Relaxed structures: Sr2Cu2Zn

Films of Sr2Cu2Zn with (100) faces were cut to different thicknesses. Each has the bulk's composition, and bare surfaces. Indices refer to the conventional cell of the ordered crystal (Immm). The in-plane lattice was held at the bulk's, and all atoms relaxed.

Sr2Cu2Zn (Immm), relaxed in PBEsol:
{"group": "Immm", "cell": {"a": 4.245, "b": 5.878, "c": 9.448}, "sites": [["Cu", "4g", 0, 0.2158, 0], ["Sr", "4i", 0, 0, 0.3117], ["Zn", "2b", 0, 0.5, 0.5]]}

The (100) surface of Sr2Cu2Zn (Immm), 4.2 Å film, relaxed in r2SCAN:
10
Lattice="6.0899 0 0 0 9.5431 0 0 0 15.1139" pbc="T T F"
Sr 3.045 2.248 6.242
Sr 3.045 7.295 6.242
Zn 0 0 6.623
Cu 1.174 4.772 7.032
Cu 4.916 4.772 7.032
Cu 1.871 0 8.082
Cu 4.219 0 8.082
Zn 3.045 4.772 8.49
Sr 0 2.524 8.872
Sr 0 7.019 8.872

The (100) surface of Sr2Cu2Zn (Immm), 4.2 Å film, relaxed in PBEsol:
10
Lattice="5.8775 0 0 0 9.4484 0 0 0 15.1139" pbc="T T F"
Sr 2.939 2.17 6.262
Sr 2.939 7.279 6.262
Zn 0 0 6.578
Cu 1.173 4.724 6.959
Cu 4.705 4.724 6.959
Cu 1.766 0 8.155
Cu 4.112 0 8.155
Zn 2.939 4.724 8.536
Sr 0 2.555 8.852
Sr 0 6.894 8.852

The (100) surface of Sr2Cu2Zn (Immm), 6.3 Å film, relaxed in r2SCAN:
15
Lattice="6.0899 0 0 0 9.5431 0 0 0 17.2278" pbc="T T F"
Sr 3.045 2.06 6.376
Sr 3.045 7.483 6.376
Cu 1.24 4.772 6.843
Cu 4.85 4.772 6.843
Zn 0 0 6.859
Cu 1.833 0 8.614
Cu 4.257 0 8.614
Sr 0 2.678 8.614
Zn 3.045 4.772 8.614
Sr 0 6.865 8.614
Zn 0 0 10.368
Cu 1.24 4.772 10.384
Cu 4.85 4.772 10.384
Sr 3.045 2.06 10.852
Sr 3.045 7.483 10.852

The (100) surface of Sr2Cu2Zn (Immm), 6.3 Å film, relaxed in PBEsol:
15
Lattice="5.8775 0 0 0 9.4484 0 0 0 17.2278" pbc="T T F"
Sr 2.939 2.009 6.36
Sr 2.939 7.44 6.36
Zn 0 0 6.803
Cu 1.239 4.724 6.768
Cu 4.639 4.724 6.768
Cu 1.74 0 8.614
Cu 4.137 0 8.614
Sr 0 2.704 8.614
Zn 2.939 4.724 8.614
Sr 0 6.744 8.614
Zn 0 0 10.425
Cu 1.239 4.724 10.46
Cu 4.639 4.724 10.46
Sr 2.939 2.009 10.868
Sr 2.939 7.44 10.868

The (100) surface of Sr2Cu2Zn (Immm), 8.5 Å film, relaxed in r2SCAN:
20
Lattice="6.0899 0 0 0 9.5431 0 0 0 19.3417" pbc="T T F"
Sr 3.045 1.997 6.227
Sr 3.045 7.546 6.227
Zn 0 0 6.836
Cu 1.854 4.772 7.012
Cu 4.236 4.772 7.012
Cu 1.84 0 8.413
Cu 4.25 0 8.413
Sr 0 2.873 8.605
Sr 0 6.67 8.605
Zn 3.045 4.772 9.135
Zn 0 0 10.207
Sr 3.045 1.898 10.737
Sr 3.045 7.645 10.737
Cu 1.205 4.772 10.929
Cu 4.885 4.772 10.929
Cu 1.191 0 12.33
Cu 4.899 0 12.33
Zn 3.045 4.772 12.505
Sr 0 2.774 13.115
Sr 0 6.769 13.115

The (100) surface of Sr2Cu2Zn (Immm), 8.5 Å film, relaxed in PBEsol:
20
Lattice="5.8775 0 0 0 9.4484 0 0 0 19.3417" pbc="T T F"
Sr 2.939 1.965 6.243
Sr 2.939 7.484 6.243
Zn 0 0 6.728
Cu 1.701 4.724 6.881
Cu 4.177 4.724 6.881
Cu 1.727 0 8.456
Cu 4.151 0 8.456
Sr 0 2.832 8.606
Sr 0 6.616 8.606
Zn 2.939 4.724 8.982
Zn 0 0 10.36
Sr 2.939 1.892 10.736
Sr 2.939 7.556 10.736
Cu 1.212 4.724 10.886
Cu 4.666 4.724 10.886
Cu 1.238 0 12.46
Cu 4.64 0 12.46
Zn 2.939 4.724 12.614
Sr 0 2.76 13.098
Sr 0 6.689 13.098
